Relaxed structures: MoBiO4

One point defect at a time was put into MoBiO4: O vacancy (2-fold site); Bi-on-Mo antisite. The perfect cell has 24 atoms. Its lattice was held, and the atoms relaxed.

MoBiO4 (Pnc2), spin-polarized, relaxed in r2SCAN+rVV10:
{"group": "Pnc2", "cell": {"a": 5.177, "b": 5.438, "c": 5.518}, "sites": [["Bi", "2b", 0.5, 0, 0.9828], ["Mo", "2a", 0, 0, 0.4347], ["O", "4c", 0.1788, 0.2145, 0.6454], ["O", "4c", 0.2861, 0.6605, 0.8135]]}

A neutral Bi-on-Mo antisite in MoBiO4 (Pnc2), 24-atom cell, spin-polarized, relaxed in r2SCAN:
24
Lattice="-5.193 5.4505 0 -5.193 -5.4505 0 5.193 0 5.5825" pbc="T T T"
Mo -2.675 -2.626 0.093
Mo -2.518 2.626 0.093
O -6.626 1.745 0.802
O -3.76 3.706 0.802
O -3.827 -1.388 0.914
O -1.366 1.388 0.914
O -3.908 -3.942 1.452
O -6.478 -1.508 1.452
O -1.472 -1.188 1.602
O -3.721 1.188 1.602
Mo -2.596 0 2.407
Bi -5.193 -2.725 2.689
Bi -7.789 0 2.658
Bi -5.193 2.725 2.724
O -3.718 -0.852 3.503
O -1.475 0.852 3.503
O 0.89 -0.919 3.662
O -6.083 0.919 3.662
O -1.439 -1.91 4.512
O 1.671 1.659 4.508
O -3.754 1.91 4.512
O -1.671 3.791 4.508
Bi -0.127 -0.146 5.369
Bi -5.066 0.146 5.369

A neutral Bi-on-Mo antisite in MoBiO4 (Pnc2), 24-atom cell, spin-polarized, relaxed in PBEsol (doubtful):
24
Lattice="-5.2174 5.3905 0 -5.2174 -5.3905 0 5.2174 0 5.5351" pbc="T T T"
Mo -2.695 -2.608 0.101
Mo -2.522 2.608 0.101
O -6.682 1.684 0.823
O -3.752 3.706 0.823
O -3.823 -1.36 0.931
O -1.394 1.36 0.931
O -3.932 -3.908 1.417
O -6.503 -1.483 1.417
O -1.469 -1.196 1.563
O -3.748 1.196 1.563
Mo -2.609 0 2.365
Bi -7.826 0 2.622
Bi -5.217 -2.695 2.687
Bi -5.217 2.695 2.685
O -3.748 -0.831 3.483
O -1.469 0.831 3.483
O 0.902 -0.914 3.636
O -6.12 0.914 3.636
O -1.464 -1.88 4.464
O 1.666 1.677 4.461
O -3.754 1.88 4.464
O -1.666 3.714 4.461
Bi -0.124 -0.109 5.328
Bi -5.093 0.109 5.328

A neutral Bi-on-Mo antisite in MoBiO4 (Pnc2), 24-atom cell, spin-polarized, relaxed in r2SCAN+rVV10:
24
Lattice="-5.1768 5.4382 0 -5.1768 -5.4382 0 5.1768 0 5.5182" pbc="T T T"
Mo -2.674 -2.62 0.082
Mo -2.503 2.62 0.082
O -6.6 1.748 0.792
O -3.753 3.691 0.792
O -3.81 -1.388 0.921
O -1.366 1.388 0.921
O -3.896 -3.93 1.424
O -6.458 -1.508 1.424
O -1.454 -1.173 1.575
O -3.723 1.173 1.575
Mo -2.588 0 2.387
Bi -7.765 0 2.625
Bi -5.177 -2.719 2.677
Bi -5.177 2.719 2.685
O -3.716 -0.852 3.485
O -1.461 0.852 3.485
O -0.9 -4.511 3.633
O 0.9 -0.927 3.633
O -1.441 -1.895 4.436
O 1.661 1.65 4.438
O -3.736 1.895 4.436
O -1.661 3.789 4.438
Bi -0.127 -0.13 5.319
Bi -5.049 0.13 5.319
